Relaxed structures: CaCu7O12

One point defect at a time was put into CaCu7O12: O vacancy; H interstitial. The perfect cell has 40 atoms. Its lattice was held, and the atoms relaxed.

CaCu7O12 (Im-3), relaxed in r2SCAN:
{"group": "Im-3", "cell": {"a": 7.208}, "sites": [["Ca", "2a", 0, 0, 0], ["Cu", "6b", 0, 0, 0.5], ["Cu", "8c", 0.25, 0.25, 0.25], ["O", "24g", 0, 0.1735, 0.3115]]}

CaCu7O12 (Im-3), relaxed in PBEsol:
{"group": "Im-3", "cell": {"a": 7.203}, "sites": [["Ca", "2a", 0, 0, 0], ["Cu", "6b", 0, 0, 0.5], ["Cu", "8c", 0.25, 0.25, 0.25], ["O", "24g", 0, 0.1728, 0.3109]]}

CaCu7O12 (Im-3), relaxed in r2SCAN+D3(BJ)-ATM:
{"group": "Im-3", "cell": {"a": 7.192}, "sites": [["Ca", "2a", 0, 0, 0], ["Cu", "6b", 0, 0, 0.5], ["Cu", "8c", 0.25, 0.25, 0.25], ["O", "24g", 0, 0.1737, 0.3114]]}

A neutral O vacancy in CaCu7O12 (Im-3), 40-atom cell, relaxed in r2SCAN:
39
Lattice="0 7.2084 0 7.2084 0 0 0 0 -7.2084" pbc="T T T"
O 7.137 2.207 -5.995
O 7.187 4.955 -5.955
O 4.836 3.55 -5.884
O 2.332 3.587 -5.844
Cu 1.783 1.801 -5.399
Cu 5.414 1.81 -5.371
Cu 1.794 5.391 -5.402
Cu 5.41 5.428 -5.421
O 1.258 0.001 -4.962
O 5.965 0.051 -4.975
O 3.657 1.311 -4.907
O 3.621 5.828 -4.858
Cu 0.007 0.026 -3.604
O 1.377 2.367 -3.604
O 5.906 2.416 -3.604
Cu 0.026 3.643 -3.604
Ca 3.614 3.62 -3.604
O 1.391 4.87 -3.604
O 5.872 4.898 -3.604
Cu 3.643 7.179 -3.604
O 3.621 5.828 -2.351
O 3.657 1.311 -2.301
O 1.258 0.001 -2.247
O 5.965 0.051 -2.234
Cu 1.783 1.801 -1.81
Cu 5.414 1.81 -1.837
Cu 1.794 5.391 -1.807
Cu 5.41 5.428 -1.788
O 2.332 3.587 -1.364
O 4.836 3.55 -1.325
O 7.187 4.955 -1.253
O 7.137 2.207 -1.214
O 2.232 1.247 0
Cu 3.572 3.578 0
Cu 7.146 3.598 0
O 2.208 5.921 0
O 5.012 6.141 0
Ca 0.086 7.163 0
Cu 3.532 7.206 0

A neutral O vacancy in CaCu7O12 (Im-3), 40-atom cell, relaxed in PBEsol:
39
Lattice="0 7.2034 0 7.2034 0 0 0 0 -7.2034" pbc="T T T"
O 7.135 2.192 -5.999
O 7.187 4.949 -5.955
O 4.834 3.557 -5.873
O 2.343 3.586 -5.834
Cu 1.778 1.8 -5.394
Cu 5.406 1.811 -5.366
Cu 1.794 5.389 -5.401
Cu 5.405 5.424 -5.421
O 5.958 0.044 -4.975
O 1.245 7.202 -4.963
O 3.645 1.305 -4.905
O 3.613 5.817 -4.849
Cu 0 0.017 -3.602
O 1.382 2.375 -3.602
O 5.896 2.416 -3.602
Cu 0.026 3.642 -3.602
Ca 3.608 3.627 -3.602
O 1.396 4.861 -3.602
O 5.868 4.895 -3.602
Cu 3.634 7.172 -3.602
O 3.613 5.817 -2.355
O 3.645 1.305 -2.298
O 5.958 0.044 -2.229
O 1.245 7.202 -2.24
Cu 1.778 1.8 -1.809
Cu 5.406 1.811 -1.838
Cu 1.794 5.389 -1.802
Cu 5.405 5.424 -1.782
O 2.343 3.586 -1.37
O 4.834 3.557 -1.33
O 7.135 2.192 -1.204
O 7.187 4.949 -1.248
Cu 3.542 0.009 0
O 2.233 1.249 0
Cu 3.575 3.579 0
Cu 7.143 3.592 0
O 2.206 5.929 0
O 5.02 6.152 0
Ca 0.09 7.156 0

A neutral O vacancy in CaCu7O12 (Im-3), 40-atom cell, relaxed in r2SCAN+D3(BJ)-ATM:
39
Lattice="0 7.1918 0 7.1918 0 0 0 0 -7.1918" pbc="T T T"
O 7.122 2.2 -5.98
O 4.826 3.543 -5.87
O 7.172 4.944 -5.941
O 2.325 3.58 -5.83
Cu 1.778 1.797 -5.387
Cu 5.399 1.804 -5.364
Cu 1.791 5.38 -5.39
Cu 5.398 5.415 -5.409
O 1.255 0.001 -4.951
O 5.948 0.049 -4.965
O 3.646 1.31 -4.897
O 3.612 5.814 -4.848
Cu 0.005 0.026 -3.596
O 1.374 2.36 -3.596
O 5.889 2.407 -3.596
Cu 0.024 3.633 -3.596
Ca 3.607 3.61 -3.596
O 1.388 4.859 -3.596
O 5.857 4.886 -3.596
Cu 3.633 7.163 -3.596
O 3.646 1.31 -2.294
O 3.612 5.814 -2.344
O 1.255 0.001 -2.241
O 5.948 0.049 -2.227
Cu 1.778 1.797 -1.805
Cu 5.399 1.804 -1.827
Cu 1.791 5.38 -1.802
Cu 5.398 5.415 -1.783
O 2.325 3.58 -1.362
O 4.826 3.543 -1.322
O 7.172 4.944 -1.251
O 7.122 2.2 -1.212
Cu 3.531 0.004 0
O 2.228 1.248 0
Cu 3.564 3.572 0
Cu 7.132 3.59 0
O 2.207 5.91 0
O 5.005 6.126 0
Ca 0.086 7.147 0

A neutral H interstitial in CaCu7O12 (Im-3), 40-atom cell, relaxed in r2SCAN:
41
Lattice="0 7.2084 0 7.2084 0 0 0 0 -7.2084" pbc="T T T"
O 2.213 1.234 -7.169
O 4.93 1.241 -7.18
Cu 7.043 3.593 -7.207
O 4.93 5.946 -7.18
O 2.213 5.953 -7.169
Cu 3.574 7.198 -7.18
Ca 7.182 7.198 -7.189
H 1.67 3.593 -6.617
O 7.178 2.229 -5.944
O 2.358 3.593 -5.926
O 7.178 4.958 -5.944
O 4.871 3.593 -5.841
Cu 5.389 1.78 -5.375
Cu 5.389 5.407 -5.375
Cu 1.777 1.732 -5.347
Cu 1.777 5.455 -5.347
O 1.227 7.198 -4.904
O 5.943 7.198 -4.93
O 3.597 1.352 -4.811
O 3.597 5.835 -4.811
O 5.842 2.342 -3.588
O 1.362 2.351 -3.579
Cu 7.202 3.593 -3.585
O 1.362 4.836 -3.579
O 5.842 4.845 -3.588
Cu 3.609 7.198 -3.566
Cu 7.182 7.198 -3.563
Ca 3.617 3.593 -3.531
O 3.594 1.346 -2.319
O 3.594 5.84 -2.319
O 1.226 7.198 -2.209
O 5.936 7.198 -2.215
Cu 1.785 1.784 -1.773
Cu 5.395 1.771 -1.79
Cu 1.785 5.403 -1.773
Cu 5.395 5.416 -1.79
O 4.9 3.593 -1.364
O 2.371 3.593 -1.329
O 7.175 2.228 -1.238
O 7.175 4.959 -1.238
Cu 3.683 3.593 -0.036

A neutral H interstitial in CaCu7O12 (Im-3), 40-atom cell, relaxed in PBEsol:
41
Lattice="0 7.2034 0 7.2034 0 0 0 0 -7.2034" pbc="T T T"
O 2.204 1.228 -7.164
O 4.926 1.238 -7.175
Cu 7.033 3.591 -7.198
O 4.926 5.944 -7.175
O 2.204 5.954 -7.164
Cu 3.569 7.193 -7.175
Ca 7.179 7.193 -7.181
H 1.679 3.591 -6.678
O 7.171 2.222 -5.941
O 2.344 3.591 -5.935
O 7.171 4.96 -5.941
O 4.868 3.591 -5.828
Cu 5.385 1.777 -5.368
Cu 5.385 5.405 -5.368
Cu 1.775 1.737 -5.346
Cu 1.775 5.445 -5.346
O 1.223 7.193 -4.903
O 5.944 7.193 -4.932
O 3.593 1.358 -4.801
O 3.593 5.824 -4.801
O 5.836 2.345 -3.582
O 1.371 2.359 -3.575
Cu 7.199 3.591 -3.58
O 1.371 4.823 -3.575
O 5.836 4.837 -3.582
Cu 3.603 7.193 -3.563
Cu 7.177 7.193 -3.561
Ca 3.62 3.591 -3.52
O 3.591 1.351 -2.322
O 3.591 5.831 -2.322
O 1.22 7.193 -2.204
O 5.938 7.193 -2.207
Cu 1.783 1.783 -1.772
Cu 5.392 1.768 -1.787
Cu 1.783 5.399 -1.772
Cu 5.392 5.414 -1.787
O 4.902 3.591 -1.362
O 2.368 3.591 -1.319
O 7.171 2.22 -1.228
O 7.171 4.962 -1.228
Cu 3.687 3.591 -0.03

A neutral H interstitial in CaCu7O12 (Im-3), 40-atom cell, relaxed in r2SCAN+D3(BJ)-ATM:
41
Lattice="0 7.1918 0 7.1918 0 0 0 0 -7.1918" pbc="T T T"
O 2.207 1.233 -7.152
O 4.92 1.24 -7.164
Cu 7.027 3.585 -7.19
O 2.207 5.938 -7.152
O 4.92 5.931 -7.164
Cu 3.566 7.181 -7.163
Ca 7.166 7.181 -7.172
H 1.666 3.585 -6.605
O 7.162 2.224 -5.929
O 2.351 3.585 -5.911
O 7.162 4.947 -5.929
O 4.86 3.585 -5.825
Cu 5.377 1.776 -5.362
Cu 5.377 5.394 -5.362
Cu 1.773 1.73 -5.335
Cu 1.773 5.441 -5.335
O 1.226 7.181 -4.894
O 5.928 7.181 -4.92
O 3.589 1.35 -4.801
O 3.589 5.821 -4.801
O 1.36 2.344 -3.571
O 5.828 2.335 -3.579
Cu 7.185 3.585 -3.576
O 1.36 4.826 -3.571
O 5.828 4.835 -3.579
Cu 3.6 7.181 -3.558
Cu 7.166 7.181 -3.555
Ca 3.608 3.585 -3.524
O 3.586 1.344 -2.313
O 3.586 5.826 -2.313
O 1.224 7.181 -2.203
O 5.921 7.181 -2.209
Cu 1.781 1.78 -1.769
Cu 5.382 1.767 -1.786
Cu 1.781 5.391 -1.769
Cu 5.382 5.404 -1.786
O 4.89 3.585 -1.362
O 2.364 3.585 -1.326
O 7.159 2.222 -1.236
O 7.159 4.949 -1.236
Cu 3.675 3.585 -0.035
